Crystal record: Li3PSeS3 (Aem2)

Li3PSeS3 was derived from Li3PS4 (I-42m) by replacing 25% of the S by Se in an ordered pattern, then rearranging the Se and S atoms into a pattern of space group Aem2.

How was it computed?
The geometry is from PBE (VASP, 520 eV cutoff) under symmetry constraints. Single-point runs followed with the hybrid HSE06 (VASP). Values from the machine-learned potential MACE-MPA-0+D3(BJ) follow a separate relaxation.

Computing times, on virtual CPUs of a shared server
Method | k-points | One run
PBE (VASP) | 4×4×3 | 3.8 min on 1 CPU
HSE06 (VASP) | 2×2×2 | 4.6 min on 1 CPU
MACE-MPA-0+D3(BJ) | n/a | under 1 s on 1 CPU
One run is the wall time to compute the 16-atom cell from scratch, at fixed geometry with those k-points, plus any analysis of its bands, orbitals and charges, which differs between methods.

The formation energy's elemental references include orthorhombic P and the S8 molecule.

Where are the atoms?
{"space_group": "Aem2 (No. 39)", "abc_angstrom": [8.049, 8.022, 10.251], "angles": [90, 90, 90], "sites": [["Li", "4c", 0.2405, 0.25, 0.2373], ["Li", "4b", 0.5, 0, 0.0102], ["Li", "4a", 0, 0, 0.4878], ["P", "4c", 0.2419, 0.25, 0.7407], ["Se", "4c", 0.5306, 0.25, 0.3648], ["S", "4c", 0.0338, 0.25, 0.8585], ["S", "8d", 0.2428, 0.0396, 0.6246]]}

What does the calculation predict?
Method | Band gap (eV) | Formation energy (eV/atom) | Volume per atom (Å³) | Bulk modulus (GPa)
PBE | 2.41 | −0.894 | 20.69 | n/a
HSE06 | 3.48 | n/a | n/a | n/a
MACE-MPA-0+D3(BJ) | n/a | −0.970 | 19.23 | 36

In PBE the gap is nearly direct in this ordered cell; the valence edge is mainly Se p; the conduction edge is mainly P s, S p and Se p.

What is known of its stability?
At 0 K, MACE-MPA-0+D3(BJ) finds no imaginary vibration in a supercell of 64 atoms.